Relaxed structures: VZrCN

A uniaxial stress strained VZrCN along [0001]. Positive strain is tensile. The atoms and the rest of the lattice relaxed, so that the only stress is the imposed one.

VZrCN (R3m), relaxed in TPSS (VASP):
{"group": "R3m", "cell": {"a": 3.123, "c": 15.161}, "sites": [["C", "3a", 0, 0, 0.9917], ["N", "3a", 0, 0, 0.5065], ["V", "3a", 0, 0, 0.2525], ["Zr", "3a", 0, 0, 0.7493]]}

VZrCN (R3m), -1% uniaxial strain along [0001], relaxed in r2SCAN (VASP):
{"group": "R3m", "cell": {"a": 3.127, "c": 15.017}, "sites": [["C", "3a", 0, 0, 0.0082], ["N", "3a", 0, 0, 0.4938], ["V", "3a", 0, 0, 0.7472], ["Zr", "3a", 0, 0, 0.2507]]}

VZrCN (R3m), -1% uniaxial strain along [0001], relaxed in PBEsol (ABINIT):
{"group": "R3m", "cell": {"a": 3.102, "c": 14.898}, "sites": [["C", "3a", 0, 0, 0.0087], ["N", "3a", 0, 0, 0.4931], ["V", "3a", 0, 0, 0.7478], ["Zr", "3a", 0, 0, 0.2504]]}

VZrCN (R3m), -1% uniaxial strain along [0001], relaxed in TPSS (VASP):
{"group": "R3m", "cell": {"a": 3.132, "c": 15.01}, "sites": [["C", "3a", 0, 0, 0.0083], ["N", "3a", 0, 0, 0.4935], ["V", "3a", 0, 0, 0.7477], ["Zr", "3a", 0, 0, 0.2505]]}

VZrCN (R3m), -0.5% uniaxial strain along [0001], relaxed in r2SCAN (VASP):
{"group": "R3m", "cell": {"a": 3.123, "c": 15.093}, "sites": [["C", "3a", 0, 0, 0.0083], ["N", "3a", 0, 0, 0.4939], ["V", "3a", 0, 0, 0.7471], ["Zr", "3a", 0, 0, 0.2508]]}

VZrCN (R3m), -0.5% uniaxial strain along [0001], relaxed in PBEsol (ABINIT):
{"group": "R3m", "cell": {"a": 3.098, "c": 14.973}, "sites": [["C", "3a", 0, 0, 0.9913], ["N", "3a", 0, 0, 0.5069], ["V", "3a", 0, 0, 0.2523], ["Zr", "3a", 0, 0, 0.7495]]}

VZrCN (R3m), -0.5% uniaxial strain along [0001], relaxed in TPSS (VASP):
{"group": "R3m", "cell": {"a": 3.127, "c": 15.086}, "sites": [["C", "3a", 0, 0, 0.0083], ["N", "3a", 0, 0, 0.4935], ["V", "3a", 0, 0, 0.7476], ["Zr", "3a", 0, 0, 0.2506]]}

VZrCN (R3m), +0.5% uniaxial strain along [0001], relaxed in r2SCAN (VASP):
{"group": "R3m", "cell": {"a": 3.115, "c": 15.244}, "sites": [["C", "3a", 0, 0, 0.9917], ["N", "3a", 0, 0, 0.5061], ["V", "3a", 0, 0, 0.2532], ["Zr", "3a", 0, 0, 0.749]]}

VZrCN (R3m), +0.5% uniaxial strain along [0001], relaxed in PBEsol (ABINIT):
{"group": "R3m", "cell": {"a": 3.09, "c": 15.123}, "sites": [["C", "3a", 0, 0, 0.0088], ["N", "3a", 0, 0, 0.4931], ["V", "3a", 0, 0, 0.7475], ["Zr", "3a", 0, 0, 0.2507]]}

VZrCN (R3m), +0.5% uniaxial strain along [0001], relaxed in TPSS (VASP):
{"group": "R3m", "cell": {"a": 3.119, "c": 15.237}, "sites": [["C", "3a", 0, 0, 0.9917], ["N", "3a", 0, 0, 0.5064], ["V", "3a", 0, 0, 0.2527], ["Zr", "3a", 0, 0, 0.7492]]}

VZrCN (R3m), +1% uniaxial strain along [0001], relaxed in r2SCAN (VASP):
{"group": "R3m", "cell": {"a": 3.112, "c": 15.32}, "sites": [["C", "3a", 0, 0, 0.9916], ["N", "3a", 0, 0, 0.5061], ["V", "3a", 0, 0, 0.2533], ["Zr", "3a", 0, 0, 0.749]]}

VZrCN (R3m), +1% uniaxial strain along [0001], relaxed in PBEsol (ABINIT):
{"group": "R3m", "cell": {"a": 3.086, "c": 15.199}, "sites": [["C", "3a", 0, 0, 0.9912], ["N", "3a", 0, 0, 0.5069], ["V", "3a", 0, 0, 0.2526], ["Zr", "3a", 0, 0, 0.7492]]}

VZrCN (R3m), +1% uniaxial strain along [0001], relaxed in TPSS (VASP):
{"group": "R3m", "cell": {"a": 3.115, "c": 15.313}, "sites": [["C", "3a", 0, 0, 0.9916], ["N", "3a", 0, 0, 0.5064], ["V", "3a", 0, 0, 0.2528], ["Zr", "3a", 0, 0, 0.7492]]}

VZrCN (R3m), +1% uniaxial strain along [0001], other dimensions held, relaxed in r2SCAN (VASP):
{"group": "R3m", "cell": {"a": 3.119, "c": 15.32}, "sites": [["C", "3a", 0, 0, 0.0083], ["N", "3a", 0, 0, 0.494], ["V", "3a", 0, 0, 0.7467], ["Zr", "3a", 0, 0, 0.251]]}

VZrCN (R3m), +1% uniaxial strain along [0001], other dimensions held, relaxed in PBEsol (ABINIT):
{"group": "R3m", "cell": {"a": 3.094, "c": 15.199}, "sites": [["C", "3a", 0, 0, 0.0088], ["N", "3a", 0, 0, 0.4932], ["V", "3a", 0, 0, 0.7473], ["Zr", "3a", 0, 0, 0.2507]]}

VZrCN (R3m), +1% uniaxial strain along [0001], other dimensions held, relaxed in TPSS (VASP):
{"group": "R3m", "cell": {"a": 3.123, "c": 15.313}, "sites": [["C", "3a", 0, 0, 0.0083], ["N", "3a", 0, 0, 0.4936], ["V", "3a", 0, 0, 0.7472], ["Zr", "3a", 0, 0, 0.2508]]}
